Relaxed structures: TiPdGe

In TiPdGe, a fraction x of the Pd atoms was replaced by Ni. Every composition used one cell of 9 atoms with 3 of these sites, and the atoms and the lattice relaxed.

TiPdGe (P-62m), relaxed in LDA (VASP):
{"group": "P-62m", "cell": {"a": 6.513, "c": 3.663}, "sites": [["Ge", "1a", 0, 0, 0], ["Ge", "2d", "1/3", "2/3", 0.5], ["Pd", "3g", 0, 0.7414, 0.5], ["Ti", "3f", 0, 0.4126, 0]]}

TiPdGe (P-62m), relaxed in HSEsol (our DFT code):
{"group": "P-62m", "cell": {"a": 6.543, "c": 3.649}, "sites": [["Ge", "1a", 0, 0, 0], ["Ge", "2d", "1/3", "2/3", 0.5], ["Pd", "3g", 0, 0.7395, 0.5], ["Ti", "3f", 0, 0.4111, 0]]}

Ti3NiPd2Ge3 (Amm2), relaxed in r2SCAN (our DFT code):
{"group": "Amm2", "cell": {"a": 3.726, "b": 11.309, "c": 6.376}, "sites": [["Ge", "2a", 0, 0, 0.976], ["Ge", "4e", 0.5, 0.1616, 0.5086], ["Ni", "2b", 0.5, 0, 0.7423], ["Pd", "4e", 0.5, 0.1282, 0.1246], ["Ti", "2a", 0, 0, 0.4237], ["Ti", "4d", 0, 0.2088, 0.7958]]}

Ti3NiPd2Ge3 (Amm2), relaxed in PBEsol (our DFT code):
{"group": "Amm2", "cell": {"a": 3.699, "b": 11.242, "c": 6.342}, "sites": [["Ge", "2a", 0, 0, 0.9771], ["Ge", "4e", 0.5, 0.1616, 0.5085], ["Ni", "2b", 0.5, 0, 0.7435], ["Pd", "4e", 0.5, 0.1278, 0.1243], ["Ti", "2a", 0, 0, 0.4223], ["Ti", "4d", 0, 0.2092, 0.7957]]}

Ti3NiPd2Ge3 (Amm2), relaxed in LDA (VASP):
{"group": "Amm2", "cell": {"a": 3.671, "b": 11.179, "c": 6.302}, "sites": [["Ge", "2a", 0, 0, 0.9759], ["Ge", "4e", 0.5, 0.1615, 0.5091], ["Ni", "2b", 0.5, 0, 0.7433], ["Pd", "4e", 0.5, 0.1278, 0.1244], ["Ti", "2a", 0, 0, 0.4216], ["Ti", "4d", 0, 0.2094, 0.7961]]}

Ti3NiPd2Ge3 (Amm2), relaxed in r2SCAN-L (VASP):
{"group": "Amm2", "cell": {"a": 3.721, "b": 11.383, "c": 6.421}, "sites": [["Ge", "2a", 0, 0, 0.9757], ["Ge", "4e", 0.5, 0.1615, 0.509], ["Ni", "2b", 0.5, 0, 0.7413], ["Pd", "4e", 0.5, 0.1285, 0.1253], ["Ti", "2a", 0, 0, 0.4221], ["Ti", "4d", 0, 0.2082, 0.7962]]}

Ti3NiPd2Ge3 (Amm2), relaxed in r2SCAN+rVV10 (our DFT code):
{"group": "Amm2", "cell": {"a": 3.716, "b": 11.272, "c": 6.356}, "sites": [["Ge", "2a", 0, 0, 0.9762], ["Ge", "4e", 0.5, 0.1615, 0.5086], ["Ni", "2b", 0.5, 0, 0.7427], ["Pd", "4e", 0.5, 0.1281, 0.1245], ["Ti", "2a", 0, 0, 0.4235], ["Ti", "4d", 0, 0.209, 0.7957]]}

Ti3NiPd2Ge3 (Amm2), relaxed in HSEsol (our DFT code):
{"group": "Amm2", "cell": {"a": 3.668, "b": 11.2, "c": 6.326}, "sites": [["Ge", "2a", 0, 0, 0.9751], ["Ge", "4e", 0.5, 0.1619, 0.5086], ["Ni", "2b", 0.5, 0, 0.7404], ["Pd", "4e", 0.5, 0.1283, 0.1257], ["Ti", "2a", 0, 0, 0.424], ["Ti", "4d", 0, 0.2086, 0.7959]]}

Ti3NiPd2Ge3 (Amm2), relaxed in HSE06 (our DFT code):
{"group": "Amm2", "cell": {"a": 3.695, "b": 11.298, "c": 6.39}, "sites": [["Ge", "2a", 0, 0, 0.9758], ["Ge", "4e", 0.5, 0.162, 0.5083], ["Ni", "2b", 0.5, 0, 0.7397], ["Pd", "4e", 0.5, 0.1286, 0.1261], ["Ti", "2a", 0, 0, 0.4242], ["Ti", "4d", 0, 0.2082, 0.7957]]}

Ti3Ni2PdGe3 (Amm2), relaxed in PBEsol (our DFT code):
{"group": "Amm2", "cell": {"a": 3.692, "b": 10.743, "c": 6.385}, "sites": [["Ge", "2a", 0, 0, 0.9819], ["Ge", "4e", 0.5, 0.1722, 0.5077], ["Ni", "4e", 0.5, 0.1245, 0.8692], ["Pd", "2b", 0.5, 0, 0.25], ["Ti", "2a", 0, 0, 0.5827], ["Ti", "4d", 0, 0.2101, 0.2159]]}

Ti3Ni2PdGe3 (Amm2), relaxed in LDA (VASP):
{"group": "Amm2", "cell": {"a": 3.665, "b": 10.669, "c": 6.348}, "sites": [["Ge", "2a", 0, 0, 0.9812], ["Ge", "4e", 0.5, 0.1724, 0.5081], ["Ni", "4e", 0.5, 0.1244, 0.8692], ["Pd", "2b", 0.5, 0, 0.2499], ["Ti", "2a", 0, 0, 0.5823], ["Ti", "4d", 0, 0.2099, 0.2161]]}

Ti3Ni2PdGe3 (Amm2), relaxed in r2SCAN-L (VASP):
{"group": "Amm2", "cell": {"a": 3.717, "b": 10.85, "c": 6.466}, "sites": [["Ge", "2a", 0, 0, 0.9811], ["Ge", "4e", 0.5, 0.1727, 0.5079], ["Ni", "4e", 0.5, 0.125, 0.8676], ["Pd", "2b", 0.5, 0, 0.2516], ["Ti", "2a", 0, 0, 0.5842], ["Ti", "4d", 0, 0.2099, 0.216]]}

Ti3Ni2PdGe3 (Amm2), relaxed in HSEsol (our DFT code):
{"group": "Amm2", "cell": {"a": 3.657, "b": 10.715, "c": 6.362}, "sites": [["Ge", "2a", 0, 0, 0.9796], ["Ge", "4e", 0.5, 0.1715, 0.508], ["Ni", "4e", 0.5, 0.1268, 0.8691], ["Pd", "2b", 0.5, 0, 0.2505], ["Ti", "2a", 0, 0, 0.5833], ["Ti", "4d", 0, 0.2103, 0.2162]]}

TiNiGe (P-62m), relaxed in LDA (VASP):
{"group": "P-62m", "cell": {"a": 6.137, "c": 3.645}, "sites": [["Ge", "1a", 0, 0, 0], ["Ge", "2d", "1/3", "2/3", 0.5], ["Ni", "3g", 0, 0.7519, 0.5], ["Ti", "3f", 0, 0.4226, 0]]}

TiNiGe (P-62m), relaxed in r2SCAN-L (VASP):
{"group": "P-62m", "cell": {"a": 6.239, "c": 3.699}, "sites": [["Ge", "1a", 0, 0, 0], ["Ge", "2d", "1/3", "2/3", 0.5], ["Ni", "3g", 0, 0.7504, 0.5], ["Ti", "3f", 0, 0.422, 0]]}

TiNiGe (P-62m), relaxed in HSEsol (our DFT code):
{"group": "P-62m", "cell": {"a": 6.156, "c": 3.638}, "sites": [["Ge", "1a", 0, 0, 0], ["Ge", "2d", "1/3", "2/3", 0.5], ["Ni", "3g", 0, 0.7486, 0.5], ["Ti", "3f", 0, 0.4234, 0]]}
